Relaxed structures: HfAgGe

In HfAgGe, every Hf atom was replaced by Ti, Mn or Zr. Each began in the structure of HfAgGe, and the atoms and the lattice relaxed within its symmetry.

TiAgGe (I4/mmm), held on the lattice of HfAgGe, relaxed in PBEsol (VASP):
{"group": "I4/mmm", "cell": {"a": 3.843, "c": 14.267}, "sites": [["Ag", "4c", 0, 0.5, 0], ["Ge", "4e", 0, 0, 0.145], ["Ti", "4e", 0, 0, 0.327]]}
